Relaxed structures: YNiSb

Hydrostatic pressure was applied to YNiSb. The atoms and the lattice relaxed at each pressure.

YNiSb (F-43m), relaxed in rSCAN (GPAW):
{"group": "F-43m", "cell": {"a": 6.321}, "sites": [["Ni", "4c", 0.25, 0.25, 0.25], ["Sb", "4a", 0, 0, 0], ["Y", "4b", 0, 0, 0.5]]}

YNiSb (F-43m), at 1 GPa, relaxed in PBEsol (VASP):
{"group": "F-43m", "cell": {"a": 6.251}, "sites": [["Ni", "4c", 0.25, 0.25, 0.25], ["Sb", "4a", 0, 0, 0], ["Y", "4b", 0, 0, 0.5]]}

YNiSb (F-43m), at 1 GPa, relaxed in rSCAN (GPAW):
{"group": "F-43m", "cell": {"a": 6.3}, "sites": [["Ni", "4c", 0.25, 0.25, 0.25], ["Sb", "4a", 0, 0, 0], ["Y", "4b", 0, 0, 0.5]]}

YNiSb (F-43m), at 2 GPa, relaxed in PBEsol (VASP):
{"group": "F-43m", "cell": {"a": 6.232}, "sites": [["Ni", "4c", 0.25, 0.25, 0.25], ["Sb", "4a", 0, 0, 0], ["Y", "4b", 0, 0, 0.5]]}

YNiSb (F-43m), at 2 GPa, relaxed in rSCAN (GPAW):
{"group": "F-43m", "cell": {"a": 6.28}, "sites": [["Ni", "4c", 0.25, 0.25, 0.25], ["Sb", "4a", 0, 0, 0], ["Y", "4b", 0, 0, 0.5]]}

YNiSb (F-43m), at 3 GPa, relaxed in PBEsol (VASP):
{"group": "F-43m", "cell": {"a": 6.213}, "sites": [["Ni", "4c", 0.25, 0.25, 0.25], ["Sb", "4a", 0, 0, 0], ["Y", "4b", 0, 0, 0.5]]}

YNiSb (F-43m), at 3 GPa, relaxed in rSCAN (GPAW):
{"group": "F-43m", "cell": {"a": 6.261}, "sites": [["Ni", "4c", 0.25, 0.25, 0.25], ["Sb", "4a", 0, 0, 0], ["Y", "4b", 0, 0, 0.5]]}
